Pt3ZnSO5 (Pm)

This crystal was built from Pt3ZnO6 (Cmmm) by replacing 16.7% of the O by S in an ordered pattern.

Structure relaxed by PBE in a DFT program. Also run on that structure: r2SCAN. Relaxed separately: the machine-learned potential SevenNet-0.

Computing times, on virtual CPUs of a shared Intel Xeon (Granite Rapids) server
Method | k-points | One run
PBE | 6×6×10 | 3.3 min on 2 CPUs
r2SCAN | 6×6×10 | 6.3 min on 1 CPU
SevenNet-0 | n/a | under 1 s on 1 CPU
One run is the wall time to compute the 10-atom cell from scratch, at fixed geometry with those k-points, plus any analysis of its bands, orbitals and charges, which differs between methods.

Spin-orbit coupling is left out of the properties listed below, though the crystal holds Pt. The formation energy's elemental references include the S8 molecule.

The crystal is monoclinic (Pm). Its primitive cell in fractional coordinates:
a, b, c = 6.187, 6.62, 3.307 Å; α, β, γ = 90°, 90°, 110.35°
S 0.1107 0.3402 0
O 0.8926 0.6628 0
O 0.3314 0.0535 0
O 0.6557 0.9269 0
O 0.6433 0.342 0.5
O 0.3531 0.6736 0.5
Zn 0.5308 0.5051 0
Pt 0.4955 0.9968 0.5
Pt 0.991 0.9894 0
Pt 0.9958 0.5097 0.5

Zn has 7 O at 2.12 to 2.81 and 1 S at 2.44 Å.

At 0 K, SevenNet-0 finds it unstable against strain. Its PBE energy of mixing from Pt3ZnO6 and Pt3ZnS6 in the Cmmm structure is +28 meV/atom.

Property | Method and value
Band gap (eV) | PBE gives 0.39, r2SCAN gives 0.58
Formation energy (eV/atom) | PBE gives −0.607, SevenNet-0 gives −0.544
Volume per atom (Å³) | PBE gives 12.70, SevenNet-0 gives 12.86
Harmonic-mean electron mass (m_e) | PBE gives 0.595, r2SCAN gives 0.585

In PBE the gap is indirect; the valence edge is mainly Pt d.